Relaxed structures: LiAl

Films of LiAl with (110) faces were cut to different thicknesses. Each has the bulk's composition, and bare surfaces. The in-plane lattice was held at the bulk's, and all atoms relaxed.

The (110) surface of LiAl (Fd-3m), 6.7 Å film, relaxed in PBE:
12
Lattice="6.3559 0 0 0 4.4943 0 0 0 17.4927" pbc="T T F"
Li 1.671 0 6.336
Li 6.274 2.247 6.336
Al 4.696 0 6.526
Al 3.249 2.247 6.526
Li 3.139 0 8.746
Al 6.353 0 8.746
Al 1.592 2.247 8.746
Li 4.806 2.247 8.746
Al 4.696 0 10.966
Al 3.249 2.247 10.966
Li 1.671 0 11.157
Li 6.274 2.247 11.157

The (110) surface of LiAl (Fd-3m), 11.2 Å film, relaxed in PBE:
20
Lattice="6.3559 0 0 0 4.4943 0 0 0 21.9855" pbc="T T F"
Li 1.684 0 6.322
Li 6.261 2.247 6.322
Al 4.686 0 6.508
Al 3.259 2.247 6.508
Al 6.352 0 8.677
Al 1.593 2.247 8.677
Li 3.164 0 8.779
Li 4.781 2.247 8.779
Li 1.549 0 10.993
Al 4.796 0 10.993
Li 0.04 2.247 10.993
Al 3.149 2.247 10.993
Li 3.164 0 13.206
Li 4.781 2.247 13.206
Al 6.352 0 13.309
Al 1.593 2.247 13.309
Al 4.686 0 15.477
Al 3.259 2.247 15.477
Li 1.684 0 15.664
Li 6.261 2.247 15.664

The (110) surface of LiAl (Fd-3m), 15.7 Å film, relaxed in PBE:
28
Lattice="6.3559 0 0 0 4.4943 0 0 0 26.4782" pbc="T T F"
Li 1.678 0 6.298
Li 6.267 2.247 6.298
Al 4.689 0 6.491
Al 3.256 2.247 6.491
Al 0.004 0 8.659
Al 1.585 2.247 8.659
Li 3.154 0 8.757
Li 4.79 2.247 8.757
Li 1.568 0 10.978
Al 4.783 0 10.973
Li 0.021 2.247 10.978
Al 3.162 2.247 10.973
Li 3.188 0 13.239
Al 6.344 0 13.239
Al 1.601 2.247 13.239
Li 4.757 2.247 13.239
Li 1.568 0 15.5
Al 4.783 0 15.505
Li 0.021 2.247 15.5
Al 3.162 2.247 15.505
Li 3.154 0 17.721
Li 4.79 2.247 17.721
Al 0.004 0 17.819
Al 1.585 2.247 17.819
Al 4.689 0 19.987
Al 3.256 2.247 19.987
Li 1.678 0 20.18
Li 6.267 2.247 20.18

The (110) surface of LiAl (Fd-3m), 20.2 Å film, relaxed in PBE:
36
Lattice="6.3559 0 0 0 4.4943 0 0 0 30.971" pbc="T T F"
Li 1.679 0 6.3
Li 6.266 2.247 6.3
Al 4.689 0 6.493
Al 3.256 2.247 6.493
Al 0.006 0 8.663
Al 1.583 2.247 8.663
Li 3.152 0 8.761
Li 4.793 2.247 8.761
Li 1.566 0 10.976
Al 4.782 0 10.975
Li 0.023 2.247 10.976
Al 3.163 2.247 10.975
Li 3.184 0 13.229
Al 6.349 0 13.236
Al 1.596 2.247 13.236
Li 4.761 2.247 13.229
Li 1.588 0 15.485
Al 4.772 0 15.485
Li 0.001 2.247 15.485
Al 3.173 2.247 15.485
Li 3.184 0 17.742
Al 6.349 0 17.735
Al 1.596 2.247 17.735
Li 4.761 2.247 17.742
Li 1.566 0 19.995
Al 4.782 0 19.996
Li 0.023 2.247 19.995
Al 3.163 2.247 19.996
Li 3.152 0 22.21
Li 4.793 2.247 22.21
Al 0.006 0 22.308
Al 1.583 2.247 22.308
Al 4.689 0 24.478
Al 3.256 2.247 24.478
Li 1.679 0 24.671
Li 6.266 2.247 24.671
